Crystal record: MgTiO3 (Cmcm)

This crystal was modelled from MgSiO3 (Cmcm) by replacing Si by Ti.

Method
VASP relaxed the cell in r2SCAN, with PBE PAW potentials (O, Mg, Ti_sv), a 520 eV cutoff, Gaussian smearing of 0.02 eV. That geometry also served for the hybrid HSE06 (VASP). A copy was also relaxed with PBEsol (VASP).

Computing times, on virtual CPUs of a shared Intel Xeon server
Method | k-points | One run
r2SCAN (VASP) | 10×10×4 | 4.7 min on 2 CPUs
PBEsol (VASP) | 10×10×4 | 3.8 min on 1 CPU
TPSS (VASP) | 10×10×4 | 7.7 min on 2 CPUs
DD-RSH-CAM (VASP) | 6×6×2 | 17 min on 16 CPUs
HSE06 (VASP) | 6×6×2 | 15 min on 16 CPUs
One run is the wall time to compute the 10-atom cell from scratch, at fixed geometry with those k-points, plus any analysis of its bands, orbitals and charges, which differs between methods. One run of DD-RSH-CAM (VASP) leaves out the run for its permittivity.

A machine-learned potential finds that this structure, once disturbed, distorts and gains at least 71 meV per atom.

Properties
Property | r2SCAN | HSE06 | PBEsol
Band gap (eV) | 2.39 | 3.47 | 1.93
Formation energy (eV/atom) | −3.160 | n/a | −2.963
Volume per atom (Å³) | 9.65 | n/a | 9.59
Bulk modulus (GPa) | 185 | n/a | 180
Harmonic-mean electron mass (m_e) | 1.213 | n/a | 1.101
Harmonic-mean hole mass (m_e) | 0.79 | n/a | 0.75

In r2SCAN the gap is indirect; the valence edge is mainly O p; the conduction edge is mainly Ti d. The hybrid DD-RSH-CAM in the program VASP disagrees on the band gap, giving 4.51 eV.

Experiment
A sample of this composition has been made, with a cell that fits R-3 (Sánchez-Zambrano et al., 2022).

Stability
At 0 K, PBEsol finds it unstable, with imaginary vibration at the zone centre (down to 70i cm⁻¹).

Structure
data_MgTiO3
_symmetry_space_group_name_H-M 'Cmcm'
_symmetry_Int_Tables_number 63
_cell_length_a 2.867
_cell_length_b 9.365
_cell_length_c 7.188
_cell_angle_alpha 90
_cell_angle_beta 90
_cell_angle_gamma 90
loop_
_atom_site_label
_atom_site_fract_x
_atom_site_fract_y
_atom_site_fract_z
O1 0 0.0903 0.25
O2 0 0.3688 0.0709
Mg1 0 0.7436 0.25
Ti1 0 0 0

Mg has 8 O at 2.03 to 2.54 Å; Ti has 6 O at 1.96 to 1.99 Å.